MgBeCd4Se2Te4 (C2)

MgBeCd4Se2Te4 was derived from BeCd2SeTe2 (Imm2; itself made from CdTe by substitution) by replacing 50% of the Be by Mg in an ordered pattern.

The geometry is from PBEsol (our DFT code, 420 eV cutoff) under symmetry constraints. Single-point runs followed with G0W0@r2SCAN (VASP).

Computing times, on virtual CPUs of a shared AMD EPYC server
Method | k-points | One run
PBEsol (our DFT code) | 5×5×5 | 3.3 min on 1 CPU
OFR2 (VASP) | 5×5×5 | not given
r2SCAN (our DFT code) | 5×5×5 | 2.1 min on 2 CPUs
HSE06 (our DFT code) | 3×3×3 | 2.7 min on 2 CPUs
DD-RSH-CAM (VASP) | 3×3×3 | not given
G0W0@r2SCAN (VASP) | 2×2×2 | not given
evGW@r2SCAN (VASP) | 2×2×2 | not given
One run is the wall time to compute the 12-atom cell from scratch, at fixed geometry with those k-points, plus any analysis of its bands, orbitals and charges, which differs between methods. One run of DD-RSH-CAM (VASP) leaves out the run for its permittivity.

The G0W0@r2SCAN gap is rough, as its basis and k-mesh aren't fully converged. Spin-orbit coupling is left out of the properties listed below, though the crystal holds Te.

data_MgBeCd4Se2Te4
_symmetry_space_group_name_H-M 'C2'
_symmetry_Int_Tables_number 5
_cell_length_a 6.204
_cell_length_b 18.328
_cell_length_c 6.216
_cell_angle_alpha 90
_cell_angle_beta 90.51
_cell_angle_gamma 90
loop_
_atom_site_label
_atom_site_fract_x
_atom_site_fract_y
_atom_site_fract_z
Mg1 0 0.6762 0
Be1 0 0.1755 0.5
Se1 0.2265 0.2381 0.7244
Cd1 0 0.008 0
Cd2 0 0.5029 0.5
Cd3 0 0.8203 0.5
Cd4 0 0.3171 0
Te1 0.2515 0.4126 0.2425
Te2 0.2313 0.0992 0.2737

Property | Method and value
Band gap (eV) | PBEsol gives 0.92, G0W0@r2SCAN gives 2.09
Formation energy (eV/atom) | PBEsol gives −0.513
Volume per atom (Å³) | PBEsol gives 29.45
Bulk modulus (GPa) | PBEsol gives 46

In PBEsol the gap is direct in this ordered cell; the valence edge is mainly Te p. evGW@r2SCAN tends to overestimate gaps. The self-consistent evGW@r2SCAN in the program VASP gives a band gap of 2.29 eV. r2SCAN in our DFT code disagrees on the formation energy, giving −0.692 eV/atom.

At 0 K, PBEsol finds no imaginary vibration at the zone centre. Its PBEsol energy of mixing from BeCd2SeTe2 and MgCd2SeTe2 in the Imm2 structure is −12 meV/atom.